Relaxed structures: RhSn

In RhSn, every Sn atom was replaced by Cd, In or Sb. Each began in the structure of RhSn, and the atoms and the lattice relaxed within its symmetry.

RhSn (P213), relaxed in HSE03:
{"group": "P2_13", "cell": {"a": 5.138}, "sites": [["Rh", "4a", 0.107, 0.107, 0.107], ["Sn", "4a", 0.0896, 0.5896, 0.9104]]}

RhCd (P213), unstable to distortion according to a learned potential, relaxed in r2SCAN:
{"group": "P2_13", "cell": {"a": 5.125}, "sites": [["Cd", "4a", 0.0953, 0.5953, 0.9047], ["Rh", "4a", 0.0989, 0.0989, 0.0989]]}

RhCd (P213), unstable to distortion according to a learned potential, relaxed in PBEsol:
{"group": "P2_13", "cell": {"a": 5.088}, "sites": [["Cd", "4a", 0.0955, 0.5955, 0.9045], ["Rh", "4a", 0.0989, 0.0989, 0.0989]]}

RhCd (P213), unstable to distortion according to a learned potential, relaxed in HSE03:
{"group": "P2_13", "cell": {"a": 5.133}, "sites": [["Cd", "4a", 0.0955, 0.5955, 0.9045], ["Rh", "4a", 0.099, 0.099, 0.099]]}

RhCd (P213), unstable to distortion according to a learned potential, relaxed in HSE06:
{"group": "P2_13", "cell": {"a": 5.128}, "sites": [["Cd", "4a", 0.0956, 0.5956, 0.9044], ["Rh", "4a", 0.099, 0.099, 0.099]]}

RhIn (P213), relaxed in r2SCAN:
{"group": "P2_13", "cell": {"a": 5.147}, "sites": [["In", "4a", 0.0922, 0.5922, 0.9078], ["Rh", "4a", 0.1022, 0.1022, 0.1022]]}

RhIn (P213), relaxed in PBEsol:
{"group": "P2_13", "cell": {"a": 5.119}, "sites": [["In", "4a", 0.0926, 0.5926, 0.9074], ["Rh", "4a", 0.1021, 0.1021, 0.1021]]}

RhIn (P213), relaxed in HSE03:
{"group": "P2_13", "cell": {"a": 5.141}, "sites": [["In", "4a", 0.0919, 0.5919, 0.9081], ["Rh", "4a", 0.1016, 0.1016, 0.1016]]}

RhIn (P213), relaxed in HSE06:
{"group": "P2_13", "cell": {"a": 5.136}, "sites": [["In", "4a", 0.0919, 0.5919, 0.9081], ["Rh", "4a", 0.1016, 0.1016, 0.1016]]}

RhSb (P213), unstable to distortion according to a learned potential, relaxed in r2SCAN:
{"group": "P2_13", "cell": {"a": 5.3}, "sites": [["Rh", "4a", 0.0591, 0.0591, 0.0591], ["Sb", "4a", 0.0597, 0.5597, 0.9403]]}

RhSb (P213), unstable to distortion according to a learned potential, relaxed in PBEsol:
{"group": "P2_13", "cell": {"a": 5.245}, "sites": [["Rh", "4a", 0.07, 0.07, 0.07], ["Sb", "4a", 0.068, 0.568, 0.932]]}

RhSb (P213), unstable to distortion according to a learned potential, relaxed in HSE03:
{"group": "P2_13", "cell": {"a": 5.263}, "sites": [["Rh", "4a", 0.0609, 0.0609, 0.0609], ["Sb", "4a", 0.0633, 0.5633, 0.9367]]}

RhSb (P213), unstable to distortion according to a learned potential, relaxed in HSE06:
{"group": "P2_13", "cell": {"a": 5.257}, "sites": [["Rh", "4a", 0.0605, 0.0605, 0.0605], ["Sb", "4a", 0.0635, 0.5635, 0.9365]]}

RhCd (P213), held on the lattice of RhSn, relaxed in r2SCAN:
{"group": "P2_13", "cell": {"a": 5.154}, "sites": [["Cd", "4a", 0.0953, 0.5953, 0.9047], ["Rh", "4a", 0.0991, 0.0991, 0.0991]]}

RhCd (P213), held on the lattice of RhSn, relaxed in PBEsol:
{"group": "P2_13", "cell": {"a": 5.13}, "sites": [["Cd", "4a", 0.0954, 0.5954, 0.9046], ["Rh", "4a", 0.0991, 0.0991, 0.0991]]}

RhCd (P213), held on the lattice of RhSn, relaxed in HSE03:
{"group": "P2_13", "cell": {"a": 5.138}, "sites": [["Cd", "4a", 0.0955, 0.5955, 0.9045], ["Rh", "4a", 0.099, 0.099, 0.099]]}

RhCd (P213), held on the lattice of RhSn, relaxed in HSE06:
{"group": "P2_13", "cell": {"a": 5.131}, "sites": [["Cd", "4a", 0.0955, 0.5955, 0.9045], ["Rh", "4a", 0.099, 0.099, 0.099]]}
